Crystal record: SrGa6 (P4/nbm)

The starting structure is a calculated one, made by putting other elements into a structure from the Materials Project or the Crystallography Open Database and relaxing it with the learned potential PET-OMat.

We optimised the atoms and lattice with plane-wave PBEsol, keeping the symmetry. We then ran the hybrid HSE06 and the hybrid HISS on the result. For comparison we relaxed it with the machine-learned potential SevenNet-l3i5.

Computing times, on virtual CPUs of a shared AMD EPYC server
Method | k-points | One run
PBEsol | 6×6×5 | 65 s on 1 CPU
r2SCAN | 6×6×5 | 46 s on 1 CPU
HSE06 | 6×6×5 | 59 s on 12 CPUs
HISS | 6×6×5 | 67 s on 12 CPUs
SevenNet-l3i5 | n/a | under 1 s on 1 CPU
One run is the wall time to compute the 14-atom cell from scratch, at fixed geometry with those k-points, plus any analysis of its bands, orbitals and charges, which differs between methods.

HSE06 tends to make a metal's bands too wide and its moments too large, so a GGA is often nearer to measurement. HISS tends to make a metal's bands too wide and its moments too large, so a GGA is often nearer to measurement. HISS is a doubly range-separated hybrid on PBE, with exact exchange only at middle range. The density of states is a broadened average over interpolated bands, and can be 20% or more from the value at the Fermi level itself.

The crystal is tetragonal (P4/nbm). Its primitive cell in fractional coordinates:
a, b, c = 6.038, 6.038, 7.779 Å; α, β, γ = 90°, 90°, 90°
Ga 0 0 0.1638
Ga 0.5 0.5 0.8362
Ga 0 0 0.8362
Ga 0.5 0.5 0.1638
Ga 0.7895 0.7105 0.3477
Ga 0.7105 0.7895 0.6523
Ga 0.2895 0.7895 0.3477
Ga 0.2105 0.7105 0.6523
Ga 0.2105 0.2895 0.3477
Ga 0.2895 0.2105 0.6523
Ga 0.7105 0.2105 0.3477
Ga 0.7895 0.2895 0.6523
Sr 0.5 0 0
Sr 0 0.5 0

At 0 K, PBEsol finds it unstable, with imaginary vibration at the zone centre (down to 48i cm⁻¹). r2SCAN in a DFT program relaxes the crystal into a higher symmetry, or very nearly so.

Formation energy (eV/atom): PBEsol gives −0.284, SevenNet-l3i5 gives −0.261
Volume per atom (Å³): PBEsol gives 20.25, SevenNet-l3i5 gives 21.07
Density of states within 0.4 eV of E_F (states/eV per atom): PBEsol gives 0.26, HSE06 gives 0.20, HISS gives 0.19
Highest phonon at Γ (cm⁻¹): PBEsol gives 247, SevenNet-l3i5 gives 189

It has no band gap in PBEsol, and the states at the Fermi level are mainly Ga p. It has none in HSE06 or HISS either.